Relaxed structures: LiI

Biaxial strain was applied to LiI in the (0001) plane. Positive strain is tensile. The atoms and the rest of the lattice relaxed, so that the only stress is the imposed one.

LiI (P63mc), -1.2% biaxial strain in the (0001) plane, relaxed in PBE (VASP):
{"group": "P6_3mc", "cell": {"a": 4.511, "c": 7.476}, "sites": [["I", "2b", "1/3", "2/3", 0.374], ["Li", "2b", "1/3", "2/3", 0.001]]}

LiI (P63mc), +1.2% biaxial strain in the (0001) plane, relaxed in PBE (VASP):
{"group": "P6_3mc", "cell": {"a": 4.621, "c": 7.324}, "sites": [["I", "2b", "1/3", "2/3", 0.3784], ["Li", "2b", "1/3", "2/3", 0.9966]]}

LiI (P63mc), +2.4% biaxial strain in the (0001) plane, relaxed in PBE (VASP):
{"group": "P6_3mc", "cell": {"a": 4.675, "c": 7.245}, "sites": [["I", "2b", "1/3", "2/3", 0.3807], ["Li", "2b", "1/3", "2/3", 0.9943]]}

LiI (P63mc), +2.4% biaxial strain in the (0001) plane, other dimensions held, relaxed in PBE (VASP):
{"group": "P6_3mc", "cell": {"a": 4.675, "c": 7.4}, "sites": [["I", "2b", "1/3", "2/3", 0.3784], ["Li", "2b", "1/3", "2/3", 0.9966]]}
